Crystal record: Cr3TlTe3 (P63/m)

This crystal was derived from Fe3TlTe3 (P63/m) by replacing Fe by Cr.

Method
The geometry is from PBEsol (VASP, 500 eV cutoff) under symmetry constraints. Values from the machine-learned potential SevenNet-l3i5 follow a separate relaxation.

Computing times, on virtual CPUs of a shared Intel Xeon server
Method | k-points | One run
PBEsol (VASP) | 4×4×8 | 2 min on 4 CPUs
HSE06 (VASP) | 2×2×4 | 5.3 min on 8 CPUs
SevenNet-l3i5 | n/a | under 1 s on 1 CPU
One run is the wall time to compute the 14-atom cell from scratch, at fixed geometry with those k-points, plus any analysis of its bands, orbitals and charges, which differs between methods.

The properties listed below are for a state with no moment on Cr.

Properties
Formation energy (eV/atom): PBEsol gives −0.194, SevenNet-l3i5 gives −0.098
Volume per atom (Å³): PBEsol gives 22.44, SevenNet-l3i5 gives 24.05

It has no band gap in PBEsol.

Stability
At 0 K, SevenNet-l3i5 finds it unstable against strain.

Structure
data_Cr3TlTe3
_symmetry_space_group_name_H-M 'P63/m'
_symmetry_Int_Tables_number 176
_cell_length_a 9.315
_cell_length_b 9.315
_cell_length_c 4.181
_cell_angle_alpha 90
_cell_angle_beta 90
_cell_angle_gamma 120
loop_
_atom_site_label
_atom_site_fract_x
_atom_site_fract_y
_atom_site_fract_z
Cr1 0.1565 0.1365 0.25
Te1 0.0454 0.3524 0.25
Tl1 0.6667 0.3333 0.25